NbMoNi4Al2 (P4/mmm)

This crystal was built from NbMoRu4Al2 (P4/mmm; itself made from NbRu2Al by substitution) by replacing Ru by Ni.

How was it computed?
Structure relaxed by PBEsol in the program GPAW. Relaxed separately: the machine-learned potential PET-OMat-S.

Computing times, on virtual CPUs of a shared server
Method | k-points | One run
PBEsol (GPAW) | 9×9×6 | 3.9 min on 6 CPUs
PET-OMat-S | n/a | under 1 s on 1 CPU
One run is the wall time to compute the 8-atom cell from scratch, at fixed geometry with those k-points, plus any analysis of its bands, orbitals and charges, which differs between methods.

The density of states is a broadened average over interpolated bands, and can be 20% or more from the value at the Fermi level itself. The properties listed below are for a state with no moment on Ni.

Where are the atoms?
The crystal is tetragonal (P4/mmm). Its primitive cell in extended XYZ format, in Å:
8
Lattice="4.1566 0 0 0 4.1566 0 0 0 5.9047" pbc="T T T"
Al 0 0 0
Al 2.078 2.078 2.952
Nb 0 0 2.952
Mo 2.078 2.078 0
Ni 2.078 0 1.448
Ni 2.078 0 4.456
Ni 0 2.078 4.456
Ni 0 2.078 1.448

What is known of its stability?
At 0 K, PET-OMat-S finds a vibration that is very soft or unstable.

What does the calculation predict?
Property | PBEsol | PET-OMat-S
Formation energy (eV/atom) | −0.329 | −0.313
Volume per atom (Å³) | 12.75 | 13.15
Bulk modulus (GPa) | n/a | 185
Density of states at E_F (states/eV per atom) | 0.61 | n/a

It has no band gap in PBEsol, and the states at the Fermi level are mainly Ni d and Mo d.